CuVO3 (Cmcm)

This crystal was derived from MgVO3 (Cmc21) by replacing Mg by Cu.

Method
Structure relaxed by r2SCAN in a DFT program. Relaxed separately: PBEsol, the machine-learned potential PET-OMat-S and the hybrid HSE06.

Computing times, on virtual CPUs of a shared AMD EPYC server
Method | k-points | One run
r2SCAN | 7×7×6 | 49 s on 1 CPU
PBEsol | 7×7×6 | 44 s on 1 CPU
r2SCAN+D3(BJ)-ATM | 7×7×6 | 29 s on 1 CPU
HSE06 | 7×7×6 | 66 s on 6 CPUs
HISS | 7×7×6 | 59 s on 6 CPUs
PET-OMat-S | n/a | 2.5 s on 1 CPU
PBEsol+DMFT (w2dynamics) | 6×8×8 | not given
One run is the wall time to compute the 10-atom cell from scratch, at fixed geometry with those k-points, plus any analysis of its bands, orbitals and charges, which differs between methods. DMFT's k-points and times are for primitive cells, which can have fewer atoms, and one run covers its bands and all the iterations of its loop.

The density of states is a broadened average over interpolated bands, and can be 20% or more from the value at the Fermi level itself.

Properties
Method | Formation energy (eV/atom) | Volume per atom (Å³) | Density of states at E_F (states/eV per atom) | Highest phonon at Γ (cm⁻¹)
r2SCAN | −1.847 | 13.84 | 0.22 | 990
PBEsol | −1.711 | 13.66 | 0.30 | 985
PET-OMat-S | n/a | 14.35 | n/a | 949
HSE06 | −1.766 | 14.25 | n/a | 1041

It has no band gap in r2SCAN, and the states at the Fermi level are mainly Cu d and V d. Dynamical mean-field theory (PBEsol+DMFT in w2dynamics; U = 5.8 eV and J = 0.64 eV on V d; a static U of 8 eV on O p) describes the paramagnet at 600 K. Such results depend on U and J, and some true Mott insulators stay metals. The paramagnet is a Fermi liquid. It has a mass enhancement of 1.3 and no large unscreened d moment.

Stability
At 0 K, r2SCAN finds it unstable, with imaginary vibration at the zone centre (down to 101i cm⁻¹).

Structure
The crystal is orthorhombic (Cmcm). Its primitive cell in fractional coordinates:
a, b, c = 5.699, 5.699, 5.164 Å; α, β, γ = 90°, 90°, 124.36°
O 0.7225 0.2775 0.5128
O 0.2775 0.7225 0.0128
O 0.7293 0.7293 0.2628
O 0.2707 0.2707 0.7628
O 0.2707 0.2707 0.2628
O 0.7293 0.7293 0.7628
Cu 0.9072 0.0928 0.5128
Cu 0.0928 0.9072 0.0128
V 0.5606 0.4394 0.5128
V 0.4394 0.5606 0.0128